Relaxed structures: InAlAsSb

The As and Sb atoms of InAlAsSb were arranged in different patterns on the sites that they share. All patterns used one cell of 16 atoms with 8 of these sites, and the atoms and the lattice relaxed.

InAlAsSb (Ima2), Cm order, relaxed in PBEsol (VASP):
{"group": "Ima2", "cell": {"a": 8.63, "b": 8.65, "c": 12.233}, "sites": [["Al", "4b", 0.25, 0.0093, 0.2463], ["Al", "4b", 0.25, 0.0144, 0.7576], ["As", "4a", 0, 0, 0.1362], ["As", "4b", 0.25, 0.2463, 0.3687], ["In", "8c", 0.006, 0.2407, 0.0016], ["Sb", "4a", 0, 0, 0.6348], ["Sb", "4b", 0.25, 0.7494, 0.3656]]}

InAlAsSb (Ima2), Ima2 order, relaxed in PBEsol (VASP):
{"group": "Ima2", "cell": {"a": 8.638, "b": 8.645, "c": 12.23}, "sites": [["Al", "8c", 0.0113, 0.2383, 0.5015], ["As", "4a", 0, 0, 0.6178], ["As", "4b", 0.25, 0.2489, 0.8852], ["In", "4b", 0.25, 0.0049, 0.7474], ["In", "4b", 0.25, 0.0081, 0.2561], ["Sb", "4a", 0, 0, 0.116], ["Sb", "4b", 0.25, 0.7496, 0.887]]}
